Computed properties of Na2CdSnCl6 (R3)

The starting structure is a calculated one from the Alexandria database (agm004958211).

We optimised the atoms and lattice with plane-wave r2SCAN in our DFT code, keeping the symmetry. For comparison we relaxed it with the hybrid HSE06 (our DFT code), PBEsol (our DFT code) and the machine-learned potential PET-MAD-S 1.6.

Computing times, on virtual CPUs of a shared AMD EPYC server
Method | k-points | One run
r2SCAN (our DFT code) | 6×6×6 | 2.1 min on 1 CPU
PBEsol (our DFT code) | 6×6×6 | 73 s on 1 CPU
r2SCAN+SOC (our DFT code) | 6×6×6 | 2.1 min on 2 CPUs
r2SCANh (VASP) | 3×3×3 | not given
HSE06 (our DFT code) | 6×6×6 | 64 s on 8 CPUs
PET-MAD-S 1.6 | n/a | under 1 s on 1 CPU
One run is the wall time to compute the 10-atom cell from scratch, at fixed geometry with those k-points, plus any analysis of its bands, orbitals and charges, which differs between methods.

Trigonal, R3 (No. 146, hexagonal axes), with a = 6.956 Å, c = 18.789 Å
Na 3a (0, 0, 0.0015), 3a (0, 0, 0.4968)
Cl 9b (0.3281, 0.0218, 0.0984), 9b (0.3320, 0.3696, 0.2700)
Cd 3a (0, 0, 0.6963)
Sn 3a (0, 0, 0.1994)

Na has 6 Cl at 2.75 to 2.87 Å; Cd has 6 Cl at 2.61 to 2.70 Å; Sn has 6 Cl at 2.79 to 2.91 Å.

Property | r2SCAN | HSE06 | PBEsol | PET-MAD-S 1.6
Band gap (eV) | 3.17 | 3.69 | 2.62 | n/a
Formation energy (eV/atom) | −1.571 | −1.445 | −1.387 | −1.579
Volume per atom (Å³) | 26.25 | 26.74 | 25.89 | 26.25
Bulk modulus (GPa) | n/a | n/a | 29 | 28
Harmonic-mean electron mass (m_e) | 0.783 | 0.723 | 0.741 | n/a
Harmonic-mean hole mass (m_e) | 1.68 | 1.53 | 1.44 | n/a
Shear modulus (GPa) | n/a | n/a | 9 | 10
Debye temperature from elasticity (K) | n/a | n/a | 195 | 200
Highest TO phonon at Γ (cm⁻¹) | 246 | 243 | 243 | 255

In r2SCAN the gap is indirect; the valence edge is mainly Cl p and Sn s; the conduction edge is mainly Sn p and Cd s. VdW-DF2 in the program VASP disagrees on the harmonic-mean hole mass, giving 2.50 m_e.

At 0 K, r2SCAN finds no imaginary vibration at the zone centre.